Relaxed structures from a DFT study of Si on F's site in YOF (R-3m)

They can include metastable forms and reference structures, such as a clean host or a free molecule. Learned potentials proposed many of the starting structures, and made any amorphous part.

A periodic cell (21 F, 22 O, 1 Si and 22 Y atoms, net moment 1 μB), relaxed in DD-RSH-CAM:
66
Lattice="7.5924 -6.5752 0 -7.5924 -2.1917 6.2998 -1.8981 -7.6711 -6.2998" pbc="T T T"
F -0.012 -8.774 -5.59
Y 3.752 -13.152 -4.584
Y 1.888 -9.86 -4.559
Y -1.93 -9.844 -4.574
O -1.943 -7.657 -4.057
O -0.005 -10.969 -4.024
O 3.791 -10.973 -4.023
O 1.884 -7.673 -4.001
O 1.903 -9.88 -2.351
O -0.048 -6.616 -2.379
O -0.062 -13.186 -2.336
O -1.939 -9.864 -2.345
O 5.699 -9.845 -2.342
O -3.856 -6.611 -2.347
O -5.702 -9.823 -2.225
Y -0.016 -10.983 -1.801
Y 3.765 -10.951 -1.785
Y -1.966 -7.689 -1.836
Y -3.801 -10.914 -1.686
Y 1.833 -7.695 -1.702
Y 5.654 -7.71 -1.72
Y -5.747 -7.646 -1.749
Y -0.044 -4.447 -1.7
F 0.036 -8.983 -0.855
F -2.066 -5.348 -0.852
F -5.723 -12.061 -0.685
F 1.86 -12.065 -0.72
F -1.891 -12.024 -0.694
F -7.634 -8.764 -0.686
F 3.817 -8.827 -0.725
F 2.025 -5.451 -0.712
F -0.016 -2.164 -0.704
F -3.691 -8.717 -0.604
Si -0.417 -6.824 0.53
F -1.929 -14.233 0.645
F -3.827 -10.966 0.69
F 2.017 -7.882 0.74
F -5.707 -7.686 0.678
F 5.648 -7.67 0.679
F -3.872 -4.377 0.737
F 3.806 -4.37 0.7
F 0.023 -11.038 0.756
F -0.086 -4.181 0.75
Y -1.915 -12.101 1.739
Y -7.608 -8.777 1.719
Y 1.896 -5.459 1.676
Y -3.83 -8.806 1.78
Y 3.767 -8.742 1.791
Y -5.728 -5.554 1.786
Y -2.13 -5.303 1.848
Y 0.042 -9.059 1.857
O -1.928 -9.892 2.285
O -7.617 -6.616 2.308
O -3.827 -6.609 2.321
O -0.041 -6.594 2.262
O 3.751 -6.559 2.283
O 1.952 -9.97 2.408
O -1.964 -3.198 2.359
O -3.812 -8.805 4.012
O -0.007 -8.796 4.032
O -5.727 -5.536 4.038
O -1.922 -5.441 4.041
Y -3.817 -6.61 4.587
Y -0.028 -6.592 4.566
Y -5.689 -3.334 4.628
F -1.92 -7.673 5.589

A periodic cell (21 F, 22 O, 1 Si and 22 Y atoms, charge -1), relaxed in DD-RSH-CAM:
66
Lattice="7.5924 -6.5752 0 -7.5924 -2.1917 6.2998 -1.8981 -7.6711 -6.2998" pbc="T T T"
F -0.026 -8.819 -5.597
Y 3.769 -13.153 -4.58
Y -1.895 -9.866 -4.578
Y 1.902 -9.888 -4.556
O 3.795 -11.011 -4.056
O -1.971 -7.699 -4.072
O 1.939 -14.219 -3.96
O 1.857 -7.689 -3.994
O 0.063 -10.979 -3.944
O 5.66 -9.827 -2.454
O -0.093 -13.28 -2.39
O 1.992 -9.897 -2.383
O -0.118 -6.709 -2.359
O -5.696 -9.851 -2.258
O -1.874 -9.901 -2.299
O -3.765 -6.536 -2.25
Y 0.029 -11.068 -1.802
Y -2.009 -7.771 -1.825
Y 5.659 -7.703 -1.783
Y -3.806 -10.969 -1.706
Y 3.806 -10.896 -1.739
Y -5.74 -7.67 -1.745
Y 1.81 -7.725 -1.662
Y -0.107 -4.453 -1.598
F 1.786 -12.132 -0.765
F 2.056 -5.558 -0.772
F -0.069 -2.078 -0.76
F -5.736 -12.06 -0.699
F -1.889 -12.065 -0.735
F -7.62 -8.809 -0.698
F -3.769 -8.78 -0.655
F 3.753 -8.788 -0.69
F 0.454 -9.303 -0.595
F -1.981 -4.148 -0.239
Si -0.546 -6.766 0.315
F -1.922 -14.263 0.609
F 0.453 -4.045 0.596
F -3.829 -10.994 0.673
F -5.73 -7.703 0.681
F 5.628 -7.684 0.67
F 3.767 -4.404 0.677
F -0.023 -11.156 0.849
F -4.078 -4.463 0.762
F 2.079 -7.724 0.876
Y 1.873 -5.503 1.647
Y -1.916 -12.122 1.706
Y 0.033 -8.979 1.717
Y -7.629 -8.814 1.736
Y -3.862 -8.822 1.775
Y 3.801 -8.754 1.786
Y -5.793 -5.572 1.846
Y -2.194 -5.311 1.765
O -0.212 -6.534 2.149
O -1.935 -9.848 2.209
O -3.868 -6.643 2.325
O 1.919 -9.944 2.391
O -7.648 -6.702 2.352
O -1.897 -3.22 2.361
O -3.807 -8.833 3.983
O -0.034 -8.745 3.961
O -1.963 -5.461 4.035
O -5.765 -5.541 4.073
Y -0.084 -6.606 4.493
Y -3.838 -6.625 4.57
Y -5.731 -3.316 4.581
F -1.94 -7.687 5.589

A periodic cell (21 F, 22 O, 1 Si and 22 Y atoms, charge -2, net moment 1 μB), relaxed in DD-RSH-CAM:
66
Lattice="7.5924 -6.5752 0 -7.5924 -2.1917 6.2998 -1.8981 -7.6711 -6.2998" pbc="T T T"
F 0.053 -8.822 -5.685
Y 3.756 -13.148 -4.662
Y -1.878 -9.898 -4.63
Y 1.937 -9.869 -4.606
O -1.885 -7.643 -4.303
O 0.006 -10.96 -4.031
O 3.843 -11.028 -4.048
O 1.862 -7.706 -4.028
O 1.976 -9.909 -2.45
O -1.849 -9.769 -2.403
O -3.812 -6.618 -2.42
O 0.06 -6.61 -2.406
O 5.686 -9.834 -2.316
O 0.088 -13.108 -2.23
O 3.781 -6.598 -2.221
Y -1.874 -7.559 -2.089
Y 3.814 -10.984 -1.794
Y -3.775 -10.9 -1.753
Y -5.659 -7.687 -1.757
Y 5.712 -7.675 -1.752
Y 0.044 -10.922 -1.74
Y 1.9 -7.723 -1.739
Y -0.012 -4.401 -1.739
F -1.893 -5.356 -0.941
F -1.901 -11.959 -0.804
F -5.645 -12.02 -0.73
F 1.996 -12.008 -0.704
F -7.521 -8.768 -0.697
F 3.745 -8.839 -0.715
F 1.864 -5.484 -0.69
F -0.044 -2.211 -0.678
F 0.672 -9.153 -0.531
F -4.408 -9.129 -0.55
Si -1.875 -7.777 0.411
F -1.817 -14.138 0.616
F 5.616 -7.695 0.633
F -0.021 -11.143 0.712
F -5.763 -7.563 0.743
F -3.711 -4.406 0.725
F -0.029 -4.399 0.699
F 3.79 -4.365 0.662
F -3.742 -11.067 0.79
F 1.988 -7.588 0.783
Y 3.805 -8.787 1.703
Y -7.527 -8.734 1.651
Y -1.872 -12.025 1.757
Y -3.839 -8.759 1.814
Y 0.093 -8.72 1.82
Y -5.706 -5.48 1.766
Y -1.905 -5.522 1.838
Y 1.915 -5.472 1.78
O 1.934 -9.915 2.287
O 3.815 -6.555 2.278
O -1.861 -3.234 2.317
O -1.855 -9.915 2.387
O -7.593 -6.599 2.354
O -3.922 -6.528 2.454
O 0.136 -6.488 2.458
O -3.85 -2.207 3.872
O -1.902 -5.47 4.049
O 0.047 -8.751 4.08
O -5.739 -5.449 4.078
Y -5.662 -3.286 4.548
Y -3.829 -6.566 4.585
Y 0.041 -6.527 4.598
F -1.884 -7.645 5.612

A periodic cell (21 F, 22 O, 1 Si and 22 Y atoms, charge -3), relaxed in DD-RSH-CAM:
66
Lattice="7.5924 -6.5752 0 -7.5924 -2.1917 6.2998 -1.8981 -7.6711 -6.2998" pbc="T T T"
F -0.01 -8.664 -5.675
Y 3.81 -13.114 -4.609
Y -1.864 -9.824 -4.603
Y 1.958 -9.775 -4.567
O 3.84 -10.981 -4.146
O 0.018 -10.842 -4.097
O 1.929 -14.164 -3.952
O -1.922 -7.649 -4.04
O 1.666 -7.656 -3.915
O 1.898 -9.934 -2.416
O -1.841 -9.832 -2.39
O -3.754 -6.435 -2.396
O -5.732 -9.819 -2.324
O 0.006 -12.972 -2.238
O 5.86 -9.907 -2.203
O 0.002 -6.696 -2.123
O 3.7 -6.39 -2.132
Y 3.84 -10.833 -1.869
Y 5.581 -7.669 -1.852
Y -5.705 -7.552 -1.76
Y -1.977 -7.626 -1.751
Y -3.766 -10.834 -1.739
Y 1.989 -7.772 -1.732
Y 0.05 -4.432 -1.683
Y 0.013 -10.823 -1.572
F -3.93 -8.606 -1.018
F -2.173 -12.092 -0.66
F 2.15 -12.046 -0.704
F 3.838 -8.756 -0.661
F -7.585 -8.667 -0.739
F 0.031 -2.118 -0.674
F -1.921 -5.582 -0.602
F 1.876 -5.252 -0.586
F 1.206 -9.35 -0.217
F -4.334 -10.724 0.432
F 0.039 -11.763 0.456
F 5.661 -7.619 0.637
F -1.848 -14.231 0.669
Si -1.661 -9.138 0.724
F -5.735 -7.685 0.7
F 2.115 -7.354 0.693
F -3.685 -4.31 0.716
F -0.072 -4.304 0.704
F 3.846 -4.349 0.688
Y -5.716 -5.491 1.729
Y -1.937 -11.952 1.767
Y -7.659 -8.739 1.776
Y 3.878 -8.75 1.755
Y 0.501 -8.437 1.849
Y -1.919 -5.483 1.758
Y 1.965 -5.283 1.779
Y -4.031 -8.81 1.894
O 2.033 -9.91 2.328
O -3.84 -6.525 2.285
O -1.873 -3.21 2.303
O -7.573 -6.678 2.433
O 0.098 -6.344 2.357
O -3.386 -10.689 2.926
O 0.039 -8.701 3.999
O -5.741 -5.45 3.975
O -1.937 -5.419 3.965
Y -3.825 -6.468 4.556
Y -0.014 -6.472 4.594
Y -5.694 -3.277 4.573
F -3.935 -4.429 5.54
F -1.852 -7.595 5.581

A periodic cell (21 F, 22 O, 1 Si and 22 Y atoms, charge -4, net moment 1 μB), relaxed in DD-RSH-CAM:
66
Lattice="7.5924 -6.5752 0 -7.5924 -2.1917 6.2998 -1.8981 -7.6711 -6.2998" pbc="T T T"
F 0.045 -8.864 -5.658
Y 3.783 -13.138 -4.562
Y -1.839 -9.945 -4.571
Y 1.904 -9.843 -4.502
O -1.88 -7.633 -4.282
O 3.826 -10.856 -4.132
O 0.158 -11.084 -3.995
O 1.905 -7.686 -3.947
F -3.689 -8.747 -2.757
O 3.636 -12.861 -2.468
O -1.769 -10.233 -2.374
O 5.699 -9.831 -2.37
O 0.038 -6.481 -2.318
O 0.068 -13.231 -2.233
O 2.057 -9.919 -2.248
O -5.765 -9.904 -2.14
Y -1.548 -8.036 -2.136
O 3.782 -6.578 -2.117
Y 0.15 -11.039 -1.765
Y -3.755 -10.915 -1.737
Y 1.857 -7.723 -1.713
Y 5.669 -7.677 -1.676
Y -5.45 -7.643 -1.714
Y -0.051 -4.371 -1.682
Y 3.894 -10.947 -1.635
F 0.191 -8.928 -0.72
F 1.884 -5.503 -0.663
F -5.682 -12.12 -0.61
F -1.876 -12.083 -0.628
F 1.86 -12.098 -0.563
F -7.721 -8.828 -0.622
F 3.793 -8.773 -0.602
F -0.095 -2.136 -0.628
F -1.845 -4.515 -0.303
Si -2.507 -7.516 0.144
F -3.852 -10.819 0.631
F -1.885 -14.182 0.696
F -5.767 -7.797 0.689
F 1.837 -7.672 0.718
F 5.624 -7.684 0.709
F 3.81 -4.465 0.721
F -0.037 -10.916 0.761
F -3.991 -4.325 0.841
F 0.246 -4.309 0.757
Y -1.906 -12.015 1.725
Y -7.558 -8.769 1.721
Y -0.217 -8.673 1.687
Y -2.011 -5.504 1.82
Y 1.905 -5.547 1.802
Y -5.749 -5.414 1.85
Y 3.801 -8.769 1.859
Y -3.852 -8.747 1.96
O -7.598 -6.559 2.31
O 3.756 -6.61 2.299
O -1.929 -3.324 2.304
O -1.959 -9.881 2.421
O 1.838 -9.81 2.386
O -0.021 -6.518 2.375
O -4.007 -6.487 2.597
O -0.088 -8.727 4.025
O -1.914 -5.46 4.111
O -5.821 -5.404 4.159
Y 0 -6.552 4.6
Y -5.781 -3.228 4.593
Y -3.853 -6.528 4.703
F -1.884 -7.65 5.651

A periodic cell (22 F, 22 O and 22 Y atoms), relaxed in DD-RSH-CAM:
66
Lattice="7.5924 -6.5752 0 -7.5924 -2.1917 6.2998 -1.8981 -7.6711 -6.2998" pbc="T T T"
F -0.008 -8.78 -5.604
Y 3.781 -13.173 -4.555
Y -1.914 -9.885 -4.555
Y 1.884 -9.883 -4.554
O -0.015 -10.978 -4
O 3.785 -10.978 -4
O -1.913 -7.694 -3.997
O 1.888 -7.694 -3.994
O -0.013 -13.168 -2.297
O -5.706 -9.884 -2.295
O -1.915 -9.886 -2.297
O 1.884 -9.887 -2.297
O 5.68 -9.888 -2.293
O -3.813 -6.595 -2.3
O -0.017 -6.596 -2.298
Y -3.81 -10.98 -1.742
Y -0.015 -10.976 -1.741
Y 3.78 -10.982 -1.74
Y -5.709 -7.692 -1.741
Y -1.916 -7.694 -1.741
Y 1.885 -7.693 -1.739
Y 5.677 -7.693 -1.737
Y -0.013 -4.406 -1.738
F -5.711 -12.079 -0.691
F -1.905 -12.079 -0.686
F 1.883 -12.078 -0.685
F -7.606 -8.785 -0.699
F -3.808 -8.781 -0.688
F -0.01 -8.791 -0.699
F 3.778 -8.784 -0.692
F -1.918 -5.509 -0.686
F 1.885 -5.505 -0.688
F -0.01 -2.209 -0.685
F -1.909 -14.273 0.698
F -3.81 -10.978 0.687
F -0.009 -10.977 0.701
F -5.715 -7.697 0.695
F -1.903 -7.698 0.7
F 1.879 -7.697 0.694
F 5.678 -7.695 0.694
F -3.813 -4.4 0.692
F -0.017 -4.408 0.688
F 3.781 -4.405 0.697
Y -1.911 -12.076 1.745
Y -7.605 -8.789 1.746
Y -3.812 -8.786 1.746
Y 3.78 -8.789 1.746
Y -5.712 -5.501 1.745
Y -1.913 -5.502 1.744
Y 1.882 -5.501 1.745
Y -0.016 -8.79 1.751
O -1.914 -9.886 2.303
O 1.884 -9.884 2.305
O -7.608 -6.596 2.302
O -3.81 -6.595 2.3
O -0.015 -6.598 2.302
O 3.78 -6.598 2.3
O -1.913 -3.31 2.299
O -3.809 -8.786 4.003
O -0.016 -8.789 4.002
O -5.711 -5.503 4.005
O -1.913 -5.501 4.005
Y -3.811 -6.597 4.56
Y -0.013 -6.597 4.558
Y -5.709 -3.309 4.561
F -1.911 -7.69 5.612

A periodic cell (21 F, 22 O, 1 Si and 22 Y atoms, charge -5), relaxed in HSE06:
66
Lattice="7.5924 -6.5752 0 -7.5924 -2.1917 6.2998 -1.8981 -7.6711 -6.2998" pbc="T T T"
F -0.011 -8.66 -5.647
Y 3.872 -13.069 -4.615
Y -1.86 -9.842 -4.615
Y 1.92 -9.787 -4.6
O 3.82 -10.912 -4.209
O 0.018 -10.883 -4.115
O -1.885 -7.674 -4.044
O 2.078 -14.134 -3.936
O 1.683 -7.654 -3.891
O -3.595 -6.316 -2.452
O 1.897 -9.926 -2.423
O -1.806 -9.836 -2.404
O -0.028 -12.88 -2.173
O -5.664 -9.962 -2.23
O 5.862 -9.918 -2.183
O 0.027 -6.673 -2.11
O 3.698 -6.388 -2.112
Y 3.842 -10.83 -1.873
Y 1.694 -14.278 -1.796
Y 5.583 -7.671 -1.812
Y -1.968 -7.601 -1.755
Y -3.704 -10.83 -1.726
Y 1.998 -7.769 -1.727
Y 0.076 -4.405 -1.672
Y 0.018 -10.78 -1.559
F -3.933 -8.539 -1.178
F 2.187 -12.118 -0.733
F 0.076 -2.14 -0.684
F -2.208 -12.137 -0.6
F 3.833 -8.755 -0.645
F -7.63 -8.712 -0.619
F -1.905 -5.607 -0.555
F 1.859 -5.222 -0.544
F 1.239 -9.348 -0.197
F 0.062 -11.779 0.447
F -4.47 -10.602 0.386
F 5.696 -7.597 0.594
F 2.148 -7.333 0.638
F -1.821 -14.237 0.704
Si -1.652 -9.178 0.654
F -5.722 -7.734 0.689
F 3.857 -4.421 0.707
F -3.712 -4.298 0.702
F -0.143 -4.257 0.671
Y -5.701 -5.513 1.715
Y -1.907 -11.943 1.76
Y -7.643 -8.75 1.804
Y 3.776 -8.68 1.85
Y -1.949 -5.4 1.766
Y -3.985 -8.816 1.881
Y 0.491 -8.42 1.856
Y 1.993 -5.401 1.868
O 1.987 -9.98 2.286
O -3.822 -6.55 2.274
O -0.021 -6.294 2.272
O -1.885 -3.158 2.308
O -7.566 -6.677 2.433
O -3.356 -10.671 2.913
O -0.125 -8.783 4.019
O -5.719 -5.463 3.952
O -1.964 -5.382 3.976
Y 0.063 -6.539 4.511
Y -5.727 -3.202 4.509
Y -3.815 -6.458 4.57
F -1.844 -7.549 5.571
F -4.026 -4.508 5.644

A periodic cell (21 F, 22 O, 1 Si and 22 Y atoms, charge -5), relaxed in DD-RSH-CAM:
66
Lattice="7.5924 -6.5752 0 -7.5924 -2.1917 6.2998 -1.8981 -7.6711 -6.2998" pbc="T T T"
F -0.013 -8.651 -5.643
Y 3.872 -13.067 -4.619
Y -1.855 -9.846 -4.618
Y 1.915 -9.79 -4.603
O 3.827 -10.905 -4.208
O 0.022 -10.891 -4.133
O -1.887 -7.674 -4.049
O 2.088 -14.144 -3.935
O 1.681 -7.664 -3.886
O -3.59 -6.312 -2.458
O 1.9 -9.932 -2.423
O -1.791 -9.842 -2.413
O -0.019 -12.877 -2.172
O -5.666 -9.984 -2.233
O 5.86 -9.917 -2.179
O 0.022 -6.665 -2.12
O 3.684 -6.385 -2.101
Y 3.84 -10.839 -1.866
Y 1.69 -14.291 -1.801
Y 5.572 -7.67 -1.808
Y -1.968 -7.6 -1.768
Y -3.693 -10.822 -1.721
Y 1.988 -7.77 -1.727
Y 0.072 -4.405 -1.67
Y 0.025 -10.783 -1.558
F -3.934 -8.555 -1.237
F 2.191 -12.114 -0.728
F 3.82 -8.757 -0.66
F 0.091 -2.15 -0.675
F -2.202 -12.147 -0.599
F -7.623 -8.703 -0.609
F -1.915 -5.606 -0.562
F 1.849 -5.203 -0.525
F 1.225 -9.313 -0.215
F -4.482 -10.605 0.384
F 0.074 -11.762 0.45
Si -1.667 -9.163 0.637
F 5.688 -7.609 0.579
F 2.151 -7.333 0.643
F -1.821 -14.239 0.711
F -5.718 -7.735 0.704
F 3.868 -4.428 0.713
F -3.702 -4.291 0.707
F -0.169 -4.255 0.665
Y -5.701 -5.523 1.718
Y -1.906 -11.939 1.762
Y -7.641 -8.752 1.804
Y -1.946 -5.4 1.77
Y -3.997 -8.817 1.899
Y 3.781 -8.69 1.853
Y 0.506 -8.412 1.868
Y 1.998 -5.406 1.867
O 1.984 -9.985 2.281
O -3.827 -6.542 2.286
O -0.016 -6.282 2.283
O -1.879 -3.155 2.311
O -7.572 -6.672 2.43
O -3.33 -10.653 2.906
O -5.724 -5.466 3.95
O -0.121 -8.793 4.026
O -1.969 -5.375 3.977
Y 0.067 -6.54 4.51
Y -5.725 -3.208 4.512
Y -3.817 -6.454 4.573
F -1.839 -7.547 5.572
F -4.045 -4.523 5.663

A periodic cell (21 F, 22 O, 1 Si and 22 Y atoms, charge -2, atomic moments summing to 0.6 μB), relaxed in r2SCAN:
66
Lattice="7.5924 -6.5752 0 -7.5924 -2.1917 6.2998 -1.8981 -7.6711 -6.2998" pbc="T T T"
F 0.025 -8.806 -5.669
Y 3.758 -13.116 -4.679
Y -1.88 -9.918 -4.656
Y 1.92 -9.84 -4.604
O -1.919 -7.676 -4.309
O 3.802 -10.958 -4.125
O 0.049 -10.94 -4.013
O 1.857 -7.667 -4.012
O -1.837 -9.893 -2.401
O 1.983 -9.886 -2.418
O 5.673 -9.86 -2.406
O -0.075 -6.628 -2.372
O -3.795 -6.505 -2.423
O 0.033 -13.121 -2.25
O -5.753 -9.859 -2.315
Y -2.006 -7.735 -2.084
Y 3.817 -10.944 -1.764
Y -5.676 -7.642 -1.757
Y -3.794 -10.923 -1.747
Y 0.056 -10.936 -1.744
Y 1.863 -7.691 -1.742
Y 5.672 -7.698 -1.737
Y -0.065 -4.429 -1.717
F -3.893 -8.804 -0.904
F -5.686 -12.03 -0.703
F -1.905 -11.983 -0.738
F 1.932 -12.04 -0.7
F 3.752 -8.801 -0.703
F -7.566 -8.742 -0.692
F 1.842 -5.53 -0.728
F -0.085 -2.209 -0.687
F 0.598 -9.106 -0.543
F -1.922 -4.717 -0.471
Si -1.797 -7.552 0.416
F -1.873 -14.179 0.623
F 5.597 -7.681 0.636
F -0.026 -11.073 0.732
F -3.798 -10.884 0.664
F -5.667 -7.666 0.667
F 0.132 -4.359 0.738
F 3.749 -4.391 0.656
F 1.967 -7.593 0.781
F -3.931 -4.346 0.787
Y -1.896 -12.033 1.701
Y -7.57 -8.753 1.669
Y 3.756 -8.756 1.739
Y -0.001 -8.797 1.801
Y -3.748 -8.713 1.793
Y -5.734 -5.474 1.776
Y 1.884 -5.477 1.77
Y -1.998 -5.404 1.817
O -7.596 -6.622 2.308
O 3.82 -6.547 2.3
O -1.908 -3.184 2.307
O -1.897 -9.925 2.382
O 1.891 -9.89 2.353
O -3.935 -6.502 2.447
O 0.054 -6.498 2.401
O -3.815 -8.773 4.049
O -0.012 -8.751 4.089
O -5.788 -5.464 4.097
O -1.932 -5.445 4.077
Y -3.855 -6.562 4.599
Y -0.014 -6.541 4.569
Y -5.719 -3.281 4.58
F -1.926 -7.645 5.598

A periodic cell (21 F, 22 O, 1 Si and 22 Y atoms, charge -4, atomic moments summing to 0.6 μB), relaxed in r2SCAN:
66
Lattice="7.5924 -6.5752 0 -7.5924 -2.1917 6.2998 -1.8981 -7.6711 -6.2998" pbc="T T T"
F 0.105 -8.809 -5.677
Y 3.805 -13.115 -4.571
Y 1.889 -9.862 -4.592
Y -1.932 -9.935 -4.547
O -1.827 -7.731 -4.376
O 0.043 -11.004 -4.056
O 3.78 -10.889 -4.108
O 1.815 -7.733 -3.914
F -3.756 -8.733 -2.951
O -1.699 -9.954 -2.391
O 1.958 -9.915 -2.378
O 0.093 -6.628 -2.279
O -3.995 -6.361 -2.345
O 0.017 -13.153 -2.238
O 5.728 -9.841 -2.213
O -5.725 -9.907 -2.119
Y -1.994 -7.356 -2.135
O 3.773 -6.594 -2.064
Y 0.057 -10.966 -1.706
Y 3.831 -10.901 -1.742
Y -3.654 -10.841 -1.736
Y -5.621 -7.666 -1.723
Y -0.021 -4.443 -1.731
Y 1.872 -7.737 -1.626
Y 5.71 -7.687 -1.623
F -5.655 -12.125 -0.677
F -1.898 -12.009 -0.663
F -7.608 -8.743 -0.663
F -1.899 -5.314 -0.726
F 1.85 -12.074 -0.569
F 3.764 -8.837 -0.593
F 1.863 -5.446 -0.639
F -0.023 -2.213 -0.611
F 0.708 -9.215 -0.407
Si -2.163 -8.18 0.214
F -1.861 -14.163 0.622
F -3.912 -10.9 0.672
F -5.661 -7.786 0.687
F 5.6 -7.691 0.705
F -3.81 -4.458 0.708
F -0.017 -4.44 0.706
F 3.816 -4.441 0.7
F 1.969 -7.585 0.77
F -0.052 -11.08 0.861
Y -7.582 -8.745 1.709
Y -1.946 -5.687 1.683
Y -1.87 -12.109 1.82
Y -0.081 -8.83 1.756
Y -5.665 -5.452 1.797
Y 1.874 -5.505 1.769
Y 3.858 -8.748 1.872
Y -3.861 -8.852 1.982
O -7.485 -6.593 2.316
O 3.726 -6.544 2.318
O -1.919 -3.401 2.284
O 1.968 -9.868 2.359
O 0.02 -6.598 2.354
O -1.959 -10.005 2.55
O -3.904 -6.582 2.477
O -0.004 -8.78 4.095
O -5.734 -5.453 4.104
O -1.878 -5.489 4.052
Y -0.004 -6.56 4.574
Y -3.797 -6.535 4.645
Y -5.71 -3.291 4.623
F -1.863 -7.651 5.665
